Relaxed structures: KTlCu4Nb2S8

In KTlCu4Nb2S8, every Cu atom was replaced by Li, Ag or Au. Each began in the structure of KTlCu4Nb2S8, and the atoms and the lattice relaxed within its symmetry.

KTlCu4Nb2S8 (Pm), relaxed in PBEsol:
{"group": "Pm", "cell": {"a": 5.458, "b": 7.308, "c": 9.376, "beta": 105.81}, "sites": [["Cu", "1a", 0.6443, 0, 0.789], ["Cu", "1b", 0.8449, 0.5, 0.2125], ["Cu", "2c", 0.2623, 0.2497, 0.9994], ["K", "1b", 0.8089, 0.5, 0.6414], ["Nb", "1a", 0.137, 0, 0.7733], ["Nb", "1b", 0.3501, 0.5, 0.2244], ["S", "1a", 0.0005, 0, 0.988], ["S", "1a", 0.782, 0, 0.5769], ["S", "1b", 0.0108, 0.5, 0.0115], ["S", "1b", 0.1842, 0.5, 0.4224], ["S", "2c", 0.3922, 0.253, 0.7872], ["S", "2c", 0.5932, 0.2467, 0.2114], ["Tl", "1a", 0.2294, 0, 0.3646]]}

KTlCu4Nb2S8 (Pm), relaxed in PBE0:
{"group": "Pm", "cell": {"a": 5.569, "b": 7.565, "c": 9.688, "beta": 105.3}, "sites": [["Cu", "1a", 0.6442, 0, 0.7922], ["Cu", "1b", 0.839, 0.5, 0.2094], ["Cu", "2c", 0.2587, 0.2499, 0.999], ["K", "1b", 0.818, 0.5, 0.6429], ["Nb", "1a", 0.1385, 0, 0.7796], ["Nb", "1b", 0.3419, 0.5, 0.2182], ["S", "1a", 0.0027, 0, 0.9856], ["S", "1a", 0.7985, 0, 0.589], ["S", "1b", 0.0146, 0.5, 0.0136], ["S", "1b", 0.1837, 0.5, 0.4106], ["S", "2c", 0.3828, 0.2447, 0.7875], ["S", "2c", 0.5798, 0.2554, 0.2098], ["Tl", "1a", 0.2636, 0, 0.3662]]}

KTlLi4Nb2S8 (Pm), relaxed in PBE0:
{"group": "Pm", "cell": {"a": 6.052, "b": 7.777, "c": 10.212, "beta": 102.97}, "sites": [["K", "1b", 0.9254, 0.5, 0.6568], ["Li", "1a", 0.6397, 0, 0.7904], ["Li", "1b", 0.8107, 0.5, 0.2066], ["Li", "2c", 0.2656, 0.2464, 0.9977], ["Nb", "1a", 0.13, 0, 0.7652], ["Nb", "1b", 0.3144, 0.5, 0.226], ["S", "1a", 0.0047, 0, 0.9589], ["S", "1a", 0.8214, 0, 0.5943], ["S", "1b", 0.0396, 0.5, 0.0323], ["S", "1b", 0.1442, 0.5, 0.3984], ["S", "2c", 0.3555, 0.2345, 0.7728], ["S", "2c", 0.5349, 0.2649, 0.2186], ["Tl", "1a", 0.3453, 0, 0.3928]]}

KTlLi4Nb2S8 (Pm), relaxed in HSE06:
{"group": "Pm", "cell": {"a": 6.055, "b": 7.787, "c": 10.229, "beta": 102.93}, "sites": [["K", "1b", 0.9279, 0.5, 0.6569], ["Li", "1a", 0.6396, 0, 0.7906], ["Li", "1b", 0.8103, 0.5, 0.2063], ["Li", "2c", 0.2648, 0.2463, 0.9978], ["Nb", "1a", 0.13, 0, 0.7655], ["Nb", "1b", 0.3138, 0.5, 0.2256], ["S", "1a", 0.0043, 0, 0.9589], ["S", "1a", 0.8218, 0, 0.5949], ["S", "1b", 0.0394, 0.5, 0.0323], ["S", "1b", 0.1434, 0.5, 0.3978], ["S", "2c", 0.3555, 0.2342, 0.7733], ["S", "2c", 0.5342, 0.2652, 0.2182], ["Tl", "1a", 0.3479, 0, 0.3926]]}

KTlAg4Nb2S8 (Pm), unstable to distortion according to a learned potential, relaxed in r2SCAN (doubtful: it relaxed to a cell whose proportions differ from the given one's by over 8%):
{"group": "Pm", "cell": {"a": 5.968, "b": 7.968, "c": 9.853, "beta": 105.82}, "sites": [["Ag", "1a", 0.6229, 0, 0.7609], ["Ag", "1b", 0.8414, 0.5, 0.2365], ["Ag", "2c", 0.2724, 0.2486, 0.9992], ["K", "1b", 0.8586, 0.5, 0.6421], ["Nb", "1a", 0.1236, 0, 0.7643], ["Nb", "1b", 0.3372, 0.5, 0.2323], ["S", "1a", 0.8211, 0, 0.5645], ["S", "1a", 0.9913, 0, 0.9669], ["S", "1b", 0.0213, 0.5, 0.0293], ["S", "1b", 0.2175, 0.5, 0.4316], ["S", "2c", 0.3406, 0.2399, 0.758], ["S", "2c", 0.5619, 0.2603, 0.2381], ["Tl", "1a", 0.3025, 0, 0.3812]]}

KTlAg4Nb2S8 (Pm), unstable to distortion according to a learned potential, relaxed in PBE0:
{"group": "Pm", "cell": {"a": 6.031, "b": 8.664, "c": 9.229, "beta": 101.57}, "sites": [["Ag", "1a", 0.6779, 0, 0.7729], ["Ag", "1b", 0.8101, 0.5, 0.2266], ["Ag", "2c", 0.2609, 0.2524, 0.9959], ["K", "1b", 0.7131, 0.5, 0.6413], ["Nb", "1a", 0.1737, 0, 0.7644], ["Nb", "1b", 0.3067, 0.5, 0.2317], ["S", "1a", 0.0294, 0, 0.9802], ["S", "1a", 0.8935, 0, 0.5617], ["S", "1b", 0.0286, 0.5, 0.0149], ["S", "1b", 0.1567, 0.5, 0.4349], ["S", "2c", 0.387, 0.2184, 0.7517], ["S", "2c", 0.5311, 0.2828, 0.2435], ["Tl", "1a", 0.3395, 0, 0.3893]]}

KTlAg4Nb2S8 (Pm), unstable to distortion according to a learned potential, relaxed in HSE06:
{"group": "Pm", "cell": {"a": 6.032, "b": 8.685, "c": 9.21, "beta": 101.43}, "sites": [["Ag", "1a", 0.6792, 0, 0.7729], ["Ag", "1b", 0.809, 0.5, 0.2268], ["Ag", "2c", 0.2601, 0.2525, 0.9957], ["K", "1b", 0.7115, 0.5, 0.6422], ["Nb", "1a", 0.1751, 0, 0.7643], ["Nb", "1b", 0.3055, 0.5, 0.2317], ["S", "1a", 0.03, 0, 0.9804], ["S", "1a", 0.8955, 0, 0.5612], ["S", "1b", 0.0283, 0.5, 0.0145], ["S", "1b", 0.1547, 0.5, 0.4353], ["S", "2c", 0.3885, 0.2179, 0.7516], ["S", "2c", 0.5299, 0.2833, 0.2434], ["Tl", "1a", 0.3414, 0, 0.3892]]}

KTlAu4Nb2S8 (Pm), unstable to distortion according to a learned potential, relaxed in r2SCAN:
{"group": "Pm", "cell": {"a": 5.829, "b": 7.971, "c": 9.651, "beta": 105.12}, "sites": [["Au", "1a", 0.6193, 0, 0.7356], ["Au", "1b", 0.8455, 0.5, 0.2561], ["Au", "2c", 0.2607, 0.2481, 0.9997], ["K", "1b", 0.842, 0.5, 0.6526], ["Nb", "1a", 0.1359, 0, 0.7693], ["Nb", "1b", 0.3345, 0.5, 0.2274], ["S", "1a", 0.8422, 0, 0.5568], ["S", "1a", 0.983, 0, 0.9715], ["S", "1b", 0.007, 0.5, 0.0243], ["S", "1b", 0.2213, 0.5, 0.4376], ["S", "2c", 0.3594, 0.2416, 0.7644], ["S", "2c", 0.565, 0.2585, 0.2322], ["Tl", "1a", 0.2863, 0, 0.3762]]}

KTlAu4Nb2S8 (Pm), unstable to distortion according to a learned potential, relaxed in PBE0:
{"group": "Pm", "cell": {"a": 5.871, "b": 8.155, "c": 9.729, "beta": 104.46}, "sites": [["Au", "1a", 0.6293, 0, 0.7492], ["Au", "1b", 0.8333, 0.5, 0.2473], ["Au", "2c", 0.2499, 0.2497, 0.9975], ["K", "1b", 0.8765, 0.5, 0.6566], ["Nb", "1a", 0.1397, 0, 0.773], ["Nb", "1b", 0.3245, 0.5, 0.2219], ["S", "1a", 0.8491, 0, 0.5669], ["S", "1a", 0.9886, 0, 0.9732], ["S", "1b", 0.0072, 0.5, 0.0209], ["S", "1b", 0.2052, 0.5, 0.4265], ["S", "2c", 0.3594, 0.2345, 0.766], ["S", "2c", 0.5518, 0.2657, 0.2278], ["Tl", "1a", 0.3118, 0, 0.3819]]}

KTlAu4Nb2S8 (Pm), unstable to distortion according to a learned potential, relaxed in HSE06:
{"group": "Pm", "cell": {"a": 5.87, "b": 8.163, "c": 9.727, "beta": 104.28}, "sites": [["Au", "1a", 0.6307, 0, 0.7493], ["Au", "1b", 0.8318, 0.5, 0.2472], ["Au", "2c", 0.249, 0.2499, 0.9972], ["K", "1b", 0.8757, 0.5, 0.6574], ["Nb", "1a", 0.1411, 0, 0.7731], ["Nb", "1b", 0.3232, 0.5, 0.2215], ["S", "1a", 0.8513, 0, 0.5671], ["S", "1a", 0.989, 0, 0.9732], ["S", "1b", 0.0069, 0.5, 0.0206], ["S", "1b", 0.2027, 0.5, 0.4261], ["S", "2c", 0.3609, 0.2343, 0.7663], ["S", "2c", 0.5506, 0.2659, 0.2273], ["Tl", "1a", 0.3141, 0, 0.3829]]}
